Relaxed structures: Ti2CO

Films of Ti2CO with (110) faces were cut to different thicknesses. Each has the bulk's composition, and bare surfaces. The in-plane lattice was held at the bulk's, and all atoms relaxed.

The (110) surface of Ti2CO (I41/amd), 4.5 Å film, relaxed in r2SCAN:
12
Lattice="5.3075 -0.0038 0 -1.8621 4.9701 0 0 0 16.0004" pbc="T T F"
C 2.654 -0.002 6.457
O -0.931 2.485 6.61
Ti 0.903 1.221 6.65
Ti 2.542 3.745 6.65
C 0 0 8
Ti 3.573 1.199 8
O 1.723 2.483 8
Ti -0.128 3.767 8
O 2.654 -0.002 9.39
Ti 0.827 1.273 9.35
Ti 2.618 3.693 9.35
C -0.931 2.485 9.543

The (110) surface of Ti2CO (I41/amd), 4.5 Å film, relaxed in PBEsol:
12
Lattice="5.2633 0.0005 0 -1.8426 4.9303 0 0 0 16.0004" pbc="T T F"
C 2.632 0 6.471
O -0.921 2.465 6.592
Ti 0.877 1.234 6.656
Ti 2.543 3.697 6.656
C 0 0 8
Ti 3.532 1.201 8
O 1.71 2.465 8
Ti -0.112 3.729 8
Ti 0.848 1.254 9.344
Ti 2.572 3.677 9.344
O 2.632 0 9.408
C -0.921 2.465 9.53

The (110) surface of Ti2CO (I41/amd), 6.0 Å film, relaxed in r2SCAN:
16
Lattice="5.3075 -0.0038 0 -1.8621 4.9701 0 0 0 17.5006" pbc="T T F"
C 2.654 -0.002 6.486
O -0.931 2.485 6.591
Ti 0.958 1.225 6.66
Ti 2.487 3.742 6.66
C 0 0 7.948
Ti 3.616 1.227 7.912
Ti -0.171 3.739 7.912
O 1.723 2.483 7.982
O 2.654 -0.002 9.518
Ti 0.76 1.254 9.588
C -0.931 2.485 9.553
Ti 2.685 3.712 9.588
Ti 3.418 1.257 10.841
Ti 0.027 3.71 10.841
O 0 0 10.909
C 1.723 2.483 11.015

The (110) surface of Ti2CO (I41/amd), 6.0 Å film, relaxed in PBEsol:
16
Lattice="5.2633 0.0005 0 -1.8426 4.9303 0 0 0 17.5006" pbc="T T F"
C 2.632 0 6.49
O -0.921 2.465 6.586
Ti 0.927 1.222 6.676
Ti 2.494 3.709 6.676
Ti 3.57 1.225 7.922
Ti -0.149 3.706 7.922
C 0 0 7.968
O 1.71 2.465 7.986
O 2.632 0 9.515
C -0.921 2.465 9.533
Ti 0.772 1.241 9.579
Ti 2.649 3.69 9.579
Ti 3.415 1.244 10.824
Ti 0.005 3.687 10.824
O 0 0 10.914
C 1.71 2.465 11.01

The (110) surface of Ti2CO (I41/amd), 7.5 Å film, relaxed in r2SCAN:
20
Lattice="5.3075 -0.0038 0 -1.8621 4.9701 0 0 0 19.0008" pbc="T T F"
C 2.654 -0.002 6.462
O -0.931 2.485 6.611
Ti 0.954 1.246 6.661
Ti 2.491 3.72 6.661
C 0 0 7.929
Ti 3.599 1.194 7.888
Ti -0.153 3.773 7.888
O 1.723 2.483 8.026
O 2.654 -0.002 9.5
Ti 0.766 1.308 9.5
C -0.931 2.485 9.5
Ti 2.679 3.658 9.5
O 0 0 10.975
Ti 3.443 1.302 11.113
C 1.723 2.483 11.072
Ti 0.003 3.665 11.113
Ti 0.89 1.153 12.339
Ti 2.556 3.813 12.339
O -0.931 2.485 12.39
C 2.654 -0.002 12.539

The (110) surface of Ti2CO (I41/amd), 7.5 Å film, relaxed in PBEsol:
20
Lattice="5.2633 0.0005 0 -1.8426 4.9303 0 0 0 19.0008" pbc="T T F"
C 2.632 0 6.475
O -0.921 2.465 6.606
Ti 0.919 1.241 6.685
Ti 2.502 3.689 6.685
Ti 3.553 1.193 7.903
Ti -0.132 3.738 7.903
C 0 0 7.958
O 1.71 2.465 8.031
O 2.632 0 9.5
Ti 0.769 1.292 9.5
C -0.921 2.465 9.5
Ti 2.652 3.638 9.5
O 0 0 10.97
C 1.71 2.465 11.043
Ti 3.426 1.281 11.098
Ti -0.005 3.65 11.098
Ti 0.869 1.17 12.315
Ti 2.551 3.761 12.315
O -0.921 2.465 12.394
C 2.632 0 12.526

The (110) surface of Ti2CO (I41/amd), 9.0 Å film, relaxed in r2SCAN:
24
Lattice="5.3075 -0.0038 0 -1.8621 4.9701 0 0 0 20.501" pbc="T T F"
C 2.654 -0.002 6.456
Ti 0.947 1.228 6.644
O -0.931 2.485 6.592
Ti 2.499 3.738 6.644
Ti 3.605 1.204 7.89
Ti -0.16 3.763 7.89
C 0 0 7.95
O 1.723 2.483 8.008
O 2.654 -0.002 9.52
Ti 0.745 1.281 9.478
C -0.931 2.485 9.488
Ti 2.7 3.685 9.478
O 0 0 10.981
Ti 3.399 1.279 11.023
C 1.723 2.483 11.013
Ti 0.046 3.687 11.023
O -0.931 2.485 12.493
C 2.654 -0.002 12.551
Ti 0.951 1.206 12.611
Ti 2.494 3.761 12.611
Ti 3.601 1.226 13.857
O 1.723 2.483 13.909
Ti -0.155 3.74 13.857
C 0 0 14.045

The (110) surface of Ti2CO (I41/amd), 9.0 Å film, relaxed in PBEsol:
24
Lattice="5.2633 0.0005 0 -1.8426 4.9303 0 0 0 20.501" pbc="T T F"
C 2.632 0 6.476
O -0.921 2.465 6.598
Ti 0.92 1.232 6.672
Ti 2.501 3.699 6.672
Ti 3.561 1.201 7.913
Ti -0.14 3.73 7.913
C 0 0 7.97
O 1.71 2.465 8.022
O 2.632 0 9.526
Ti 0.754 1.27 9.486
C -0.921 2.465 9.491
Ti 2.666 3.661 9.486
O 0 0 10.975
Ti 3.386 1.27 11.015
C 1.71 2.465 11.01
Ti 0.035 3.661 11.015
C 2.632 0 12.531
O -0.921 2.465 12.479
Ti 0.929 1.201 12.588
Ti 2.492 3.73 12.588
Ti 3.552 1.232 13.829
Ti -0.131 3.698 13.829
O 1.71 2.465 13.903
C 0 0 14.025
